Computed properties of Fe2AlGe (P4/mmm)

Fe2AlGe was modelled from FeSi (Pm-3m) by replacing 50% of the Si by Ge in an ordered pattern, then replacing Si by Al.

Method
Structure relaxed by PBEsol in the program VASP. Also run on that structure: r2SCAN+SOC (VASP). Relaxed separately: the machine-learned potential PET-OMat-S and r2SCAN (our DFT code).

Computing times, on virtual CPUs of a shared AMD EPYC server
Method | k-points | One run
PBEsol (VASP) | 9×9×12 | not given
r2SCAN (our DFT code) | 9×9×12 | 30 s on 1 CPU
r2SCAN+SOC (VASP) | 9×9×12 | not given
RPA@PBEsol (VASP) | n/a | not given
PET-OMat-S | n/a | under 1 s on 1 CPU
PBEsol+DMFT (w2dynamics) | 22×16×16 | not given
One run is the wall time to compute the 4-atom cell from scratch, at fixed geometry with those k-points, plus any analysis of its bands, orbitals and charges, which differs between methods. The RPA's time for a cell covers about twenty starts of its program, on the primitive cell and several k-meshes, which count as one run. DMFT's k-points and times are for primitive cells, which can have fewer atoms, and one run covers its bands and all the iterations of its loop.

The density of states is a broadened average over interpolated bands, and can be 20% or more from the value at the Fermi level itself. The spins were started parallel, and another order may lie lower.

Structure
data_Fe2AlGe
_symmetry_space_group_name_H-M 'P4/mmm'
_symmetry_Int_Tables_number 123
_cell_length_a 3.993
_cell_length_b 3.993
_cell_length_c 2.849
_cell_angle_alpha 90
_cell_angle_beta 90
_cell_angle_gamma 90
loop_
_atom_site_label
_atom_site_fract_x
_atom_site_fract_y
_atom_site_fract_z
Ge1 0.5 0.5 0.5
Al1 0 0 0.5
Fe1 0 0.5 0

Properties
Property | Method and value
Formation energy (eV/atom) | PBEsol gives −0.302, PET-OMat-S gives −0.208, r2SCAN gives 0.034
Spin moment per atom (μB) | PBEsol gives 0.05, r2SCAN+SOC gives 0.07, r2SCAN gives 0.08
Volume per atom (Å³) | PBEsol gives 11.35, PET-OMat-S gives 11.74, r2SCAN gives 11.37
Bulk modulus (GPa) | PET-OMat-S gives 176
Density of states at E_F (states/eV per atom) | PBEsol gives 0.86, r2SCAN+SOC gives 0.70, r2SCAN gives 0.70
Shear modulus (GPa) | PET-OMat-S gives 91
Debye temperature from elasticity (K) | PET-OMat-S gives 510

It has no band gap in PBEsol, and the states at the Fermi level are mainly Fe d. The hybrid HSE06 in our DFT code has no result, as its electronic state failed the program's own checks. Dynamical mean-field theory (PBEsol+DMFT in w2dynamics; U = 6.6 eV and J = 0.82 eV on Fe d) describes the paramagnet at 600 K. Such results depend on U and J. The paramagnet is a Fermi liquid. It has a mass enhancement of 1.4 and no large unscreened d moment.

Stability
At 0 K, PBEsol finds no imaginary vibration at the zone centre. The RPA's numerical error is about 5 meV per atom in a crystal with a clear gap and 15 in one without (40 in a magnetic metal), or at times three times that, so it doesn't resolve smaller differences. Its formation energies count from magnetic elements whose own energies can be 0.1 to 0.2 eV per atom off. In RPA@PBEsol (VASP), at the PBEsol geometry and so with some strain energy, this crystal's formation energy from the elements is −0.124 eV/atom.